Relaxed structures: Ca2MnO3

In Ca2MnO3, every Mn atom was replaced by Fe or Co. Each began in the structure of Ca2MnO3, and the atoms and the lattice relaxed within its symmetry.

Ca2MnO3 (P-3m1), spin-polarized, relaxed in r2SCAN:
{"group": "P-3m1", "cell": {"a": 3.316, "c": 8.009}, "sites": [["Ca", "2d", "1/3", "2/3", 0.3249], ["Mn", "1a", 0, 0, 0], ["O", "1b", 0, 0, 0.5], ["O", "2d", "1/3", "2/3", 0.847]]}

Ca2MnO3 (P-3m1), spin-polarized, relaxed in r2SCAN+rVV10:
{"group": "P-3m1", "cell": {"a": 3.306, "c": 7.98}, "sites": [["Ca", "2d", "1/3", "2/3", 0.3248], ["Mn", "1a", 0, 0, 0], ["O", "1b", 0, 0, 0.5], ["O", "2d", "1/3", "2/3", 0.8471]]}

Ca2MnO3 (P-3m1), spin-polarized, relaxed in PBEsol0:
{"group": "P-3m1", "cell": {"a": 3.286, "c": 7.947}, "sites": [["Ca", "2d", "1/3", "2/3", 0.3251], ["Mn", "1a", 0, 0, 0], ["O", "1b", 0, 0, 0.5], ["O", "2d", "1/3", "2/3", 0.8467]]}

Ca2MnO3 (P-3m1), spin-polarized, relaxed in HSE06:
{"group": "P-3m1", "cell": {"a": 3.317, "c": 8.031}, "sites": [["Ca", "2d", "1/3", "2/3", 0.3254], ["Mn", "1a", 0, 0, 0], ["O", "1b", 0, 0, 0.5], ["O", "2d", "1/3", "2/3", 0.8462]]}

Ca2FeO3 (P-3m1), spin-polarized, relaxed in r2SCAN:
{"group": "P-3m1", "cell": {"a": 3.293, "c": 7.83}, "sites": [["Ca", "2d", "1/3", "2/3", 0.3203], ["Fe", "1a", 0, 0, 0], ["O", "1b", 0, 0, 0.5], ["O", "2d", "1/3", "2/3", 0.857]]}

Ca2FeO3 (P-3m1), spin-polarized, relaxed in PBEsol:
{"group": "P-3m1", "cell": {"a": 3.252, "c": 7.821}, "sites": [["Ca", "2d", "1/3", "2/3", 0.3205], ["Fe", "1a", 0, 0, 0], ["O", "1b", 0, 0, 0.5], ["O", "2d", "1/3", "2/3", 0.8553]]}

Ca2FeO3 (P-3m1), spin-polarized, relaxed in r2SCAN+rVV10:
{"group": "P-3m1", "cell": {"a": 3.282, "c": 7.804}, "sites": [["Ca", "2d", "1/3", "2/3", 0.3202], ["Fe", "1a", 0, 0, 0], ["O", "1b", 0, 0, 0.5], ["O", "2d", "1/3", "2/3", 0.8572]]}

Ca2FeO3 (P-3m1), spin-polarized, relaxed in PBEsol0:
{"group": "P-3m1", "cell": {"a": 3.267, "c": 7.774}, "sites": [["Ca", "2d", "1/3", "2/3", 0.3206], ["Fe", "1a", 0, 0, 0], ["O", "1b", 0, 0, 0.5], ["O", "2d", "1/3", "2/3", 0.856]]}

Ca2FeO3 (P-3m1), spin-polarized, relaxed in HSE06:
{"group": "P-3m1", "cell": {"a": 3.301, "c": 7.859}, "sites": [["Ca", "2d", "1/3", "2/3", 0.3211], ["Fe", "1a", 0, 0, 0], ["O", "1b", 0, 0, 0.5], ["O", "2d", "1/3", "2/3", 0.8551]]}

Ca2CoO3 (P-3m1), spin-polarized, relaxed in PBEsol:
{"group": "P-3m1", "cell": {"a": 3.251, "c": 7.705}, "sites": [["Ca", "2d", "1/3", "2/3", 0.3176], ["Co", "1a", 0, 0, 0], ["O", "1b", 0, 0, 0.5], ["O", "2d", "1/3", "2/3", 0.8589]]}

Ca2CoO3 (P-3m1), spin-polarized, relaxed in r2SCAN+rVV10:
{"group": "P-3m1", "cell": {"a": 3.258, "c": 7.771}, "sites": [["Ca", "2d", "1/3", "2/3", 0.3187], ["Co", "1a", 0, 0, 0], ["O", "1b", 0, 0, 0.5], ["O", "2d", "1/3", "2/3", 0.8579]]}

Ca2CoO3 (P-3m1), spin-polarized, relaxed in HSE06:
{"group": "P-3m1", "cell": {"a": 3.283, "c": 7.842}, "sites": [["Ca", "2d", "1/3", "2/3", 0.3202], ["Co", "1a", 0, 0, 0], ["O", "1b", 0, 0, 0.5], ["O", "2d", "1/3", "2/3", 0.8547]]}

Ca2CoO3 (P-3m1), held on the lattice of Ca2MnO3, spin-polarized, relaxed in r2SCAN:
{"group": "P-3m1", "cell": {"a": 3.316, "c": 8.009}, "sites": [["Ca", "2d", "1/3", "2/3", 0.3193], ["Co", "1a", 0, 0, 0], ["O", "1b", 0, 0, 0.5], ["O", "2d", "1/3", "2/3", 0.8565]]}

Ca2CoO3 (P-3m1), held on the lattice of Ca2MnO3, spin-polarized, relaxed in PBEsol:
{"group": "P-3m1", "cell": {"a": 3.3, "c": 7.932}, "sites": [["Ca", "2d", "1/3", "2/3", 0.3181], ["Co", "1a", 0, 0, 0], ["O", "1b", 0, 0, 0.5], ["O", "2d", "1/3", "2/3", 0.8577]]}

Ca2CoO3 (P-3m1), held on the lattice of Ca2MnO3, spin-polarized, relaxed in r2SCAN+rVV10:
{"group": "P-3m1", "cell": {"a": 3.306, "c": 7.98}, "sites": [["Ca", "2d", "1/3", "2/3", 0.3192], ["Co", "1a", 0, 0, 0], ["O", "1b", 0, 0, 0.5], ["O", "2d", "1/3", "2/3", 0.8568]]}

Ca2CoO3 (P-3m1), held on the lattice of Ca2MnO3, spin-polarized, relaxed in HSE06:
{"group": "P-3m1", "cell": {"a": 3.317, "c": 8.031}, "sites": [["Ca", "2d", "1/3", "2/3", 0.3207], ["Co", "1a", 0, 0, 0], ["O", "1b", 0, 0, 0.5], ["O", "2d", "1/3", "2/3", 0.8538]]}
